Relaxed structures: TlBS3

Films of TlBS3 with (010) faces were cut to different thicknesses. Each has the bulk's composition, and bare surfaces. The in-plane lattice was held at the bulk's, and all atoms relaxed.

TlBS3 (P21/c), relaxed in r2SCAN (VASP):
{"group": "P2_1/c", "cell": {"a": 6.945, "b": 11.914, "c": 5.791, "beta": 113.47}, "sites": [["B", "4e", 0.3007, 0.2297, 0.36], ["S", "4e", 0.0562, 0.1815, 0.8323], ["S", "4e", 0.1901, 0.0962, 0.1708], ["S", "4e", 0.4658, 0.1966, 0.7045], ["Tl", "4e", 0.252, 0.5862, 0.2252]]}

TlBS3 (P21/c), relaxed in PBEsol (VASP):
{"group": "P2_1/c", "cell": {"a": 6.813, "b": 11.643, "c": 5.736, "beta": 114.35}, "sites": [["B", "4e", 0.3014, 0.2284, 0.3627], ["S", "4e", 0.049, 0.1838, 0.8283], ["S", "4e", 0.1891, 0.0925, 0.1686], ["S", "4e", 0.4707, 0.1949, 0.7133], ["Tl", "4e", 0.2513, 0.5828, 0.2254]]}

The (010) surface of TlBS3 (P21/c), 5.9 Å film, relaxed in r2SCAN (VASP):
10
Lattice="5.7921 -0.0259 0 -2.754 6.3761 0 0 0 16.9636" pbc="T T F"
S 2.57 5.149 6.636
Tl 3.478 1.517 6.731
S -1.642 6.015 7.67
S 0.225 3.412 7.839
B 1.773 4.451 8.225
B -1.123 4.464 8.739
S 3.121 3.399 9.125
S 1.254 6.002 9.293
Tl 0.582 1.53 10.233
S -0.326 5.162 10.328

The (010) surface of TlBS3 (P21/c), 5.9 Å film, relaxed in PBEsol (VASP):
10
Lattice="5.735 -0.0415 0 -2.7446 6.234 0 0 0 16.9636" pbc="T T F"
S 2.543 5.021 6.634
Tl 3.445 1.469 6.745
S -1.635 5.914 7.706
S 0.192 3.305 7.828
B 1.74 4.335 8.216
B -1.127 4.356 8.748
S 3.059 3.284 9.136
S 1.233 5.893 9.258
Tl 0.577 1.49 10.218
S -0.325 5.042 10.33

The (010) surface of TlBS3 (P21/c), 11.8 Å film, relaxed in r2SCAN (VASP):
20
Lattice="5.7921 -0.0259 0 -2.754 6.3761 0 0 0 22.8392" pbc="T T F"
S 2.56 5.064 6.568
Tl 3.489 1.444 6.696
S -1.668 5.968 7.599
S 0.221 3.359 7.819
B 1.765 4.406 8.171
B -1.127 4.435 8.67
S 3.12 3.37 9.091
S 1.279 5.982 9.233
S -0.335 5.175 10.248
Tl 0.587 1.609 10.396
Tl 2.451 4.741 12.444
S 3.373 1.175 12.592
S 1.759 0.369 13.606
S -0.082 2.98 13.748
B 4.165 1.915 14.169
B 1.273 1.944 14.668
S 2.818 2.992 15.021
S 4.706 0.382 15.24
Tl -0.451 4.906 16.143
S 0.479 1.286 16.271

The (010) surface of TlBS3 (P21/c), 11.8 Å film, relaxed in PBEsol (VASP):
20
Lattice="5.735 -0.0415 0 -2.7446 6.234 0 0 0 22.8392" pbc="T T F"
S 2.534 4.944 6.63
Tl 3.453 1.397 6.773
S -1.674 5.881 7.712
S 0.186 3.26 7.875
B 1.734 4.297 8.228
B -1.131 4.337 8.745
S 3.061 3.258 9.162
S 1.271 5.878 9.268
S -0.331 5.068 10.314
Tl 0.586 1.581 10.457
Tl 2.404 4.612 12.382
S 3.321 1.125 12.526
S 1.719 0.315 13.572
S -0.071 2.935 13.677
B 4.122 1.855 14.095
B 1.257 1.896 14.611
S 2.804 2.933 14.964
S 4.664 0.311 15.127
Tl -0.463 4.795 16.067
S 0.456 1.249 16.209

The (010) surface of TlBS3 (P21/c), 17.6 Å film, relaxed in r2SCAN (VASP):
30
Lattice="5.7921 -0.0259 0 -2.754 6.3761 0 0 0 28.7148" pbc="T T F"
S 2.567 5.087 6.513
Tl 3.494 1.466 6.637
S -1.661 5.989 7.546
S 0.229 3.378 7.763
B 1.773 4.426 8.116
B -1.12 4.454 8.614
S 3.128 3.389 9.034
S 1.289 6 9.182
S -0.328 5.193 10.193
Tl 0.595 1.638 10.349
Tl 2.428 4.777 12.408
S 3.364 1.218 12.523
S 1.771 0.371 13.542
S -0.091 2.99 13.723
B 4.158 1.918 14.115
B 1.262 1.93 14.6
S 2.805 2.977 14.992
S 4.667 0.358 15.173
S 0.468 1.231 16.191
Tl -0.468 4.79 16.307
Tl 3.491 1.625 18.366
S 2.568 5.18 18.522
S -1.608 6.013 19.533
S 0.232 3.402 19.681
B 1.776 4.441 20.101
B -1.123 4.439 20.598
S 3.125 3.366 20.952
S 1.235 5.976 21.168
Tl 0.598 1.479 22.077
S -0.329 5.1 22.202

The (010) surface of TlBS3 (P21/c), 17.6 Å film, relaxed in PBEsol (VASP):
30
Lattice="5.735 -0.0415 0 -2.7446 6.234 0 0 0 28.7148" pbc="T T F"
S 2.543 4.962 6.648
Tl 3.465 1.415 6.791
S -1.664 5.9 7.729
S 0.196 3.278 7.893
B 1.743 4.315 8.246
B -1.122 4.355 8.761
S 3.07 3.277 9.181
S 1.281 5.896 9.286
S -0.323 5.088 10.33
Tl 0.59 1.603 10.476
Tl 2.381 4.658 12.418
S 3.307 1.164 12.523
S 1.742 0.305 13.585
S -0.082 2.937 13.715
B 4.11 1.855 14.106
B 1.243 1.876 14.609
S 2.786 2.916 15
S 4.61 0.285 15.129
S 0.44 1.185 16.192
Tl -0.487 4.679 16.297
Tl 3.457 1.582 18.238
S 2.544 5.067 18.385
S -1.587 5.917 19.429
S 0.203 3.297 19.534
B 1.745 4.335 19.953
B -1.124 4.335 20.469
S 3.063 3.257 20.822
S 1.203 5.879 20.986
Tl 0.597 1.435 21.924
S -0.325 4.983 22.067
